Relaxed structures: SrO

The crystal structure of SrO was changed from rocksalt to P63/mmc, zinc blende or wurtzite. The composition was held, and the atoms and the lattice relaxed within each structure's symmetry.

SrO (P63/mmc), started as P63/mmc, relaxed in LDA (VASP):
{"group": "P6_3/mmc", "cell": {"a": 4.203, "c": 5.064}, "sites": [["O", "2c", "1/3", "2/3", 0.25], ["Sr", "2d", "1/3", "2/3", 0.75]]}

SrO (P63/mmc), started as P63/mmc, relaxed in TPSS (VASP):
{"group": "P6_3/mmc", "cell": {"a": 4.29, "c": 5.168}, "sites": [["O", "2c", "1/3", "2/3", 0.25], ["Sr", "2d", "1/3", "2/3", 0.75]]}

SrO (P63/mmc), started as P63/mmc, relaxed in PBE+D3 (CP2K):
{"group": "P6_3/mmc", "cell": {"a": 4.28, "c": 5.161}, "sites": [["O", "2c", "1/3", "2/3", 0.25], ["Sr", "2d", "1/3", "2/3", 0.75]]}

SrO (F-43m), relaxed in LDA (VASP):
{"group": "F-43m", "cell": {"a": 5.494}, "sites": [["O", "4d", 0.25, 0.25, 0.75], ["Sr", "4a", 0, 0, 0]]}

SrO (F-43m), relaxed in TPSS (VASP):
{"group": "F-43m", "cell": {"a": 5.614}, "sites": [["O", "4d", 0.25, 0.25, 0.75], ["Sr", "4a", 0, 0, 0]]}

SrO (F-43m), relaxed in PBE+D3 (CP2K):
{"group": "F-43m", "cell": {"a": 5.596}, "sites": [["O", "4d", 0.25, 0.25, 0.75], ["Sr", "4a", 0, 0, 0]]}
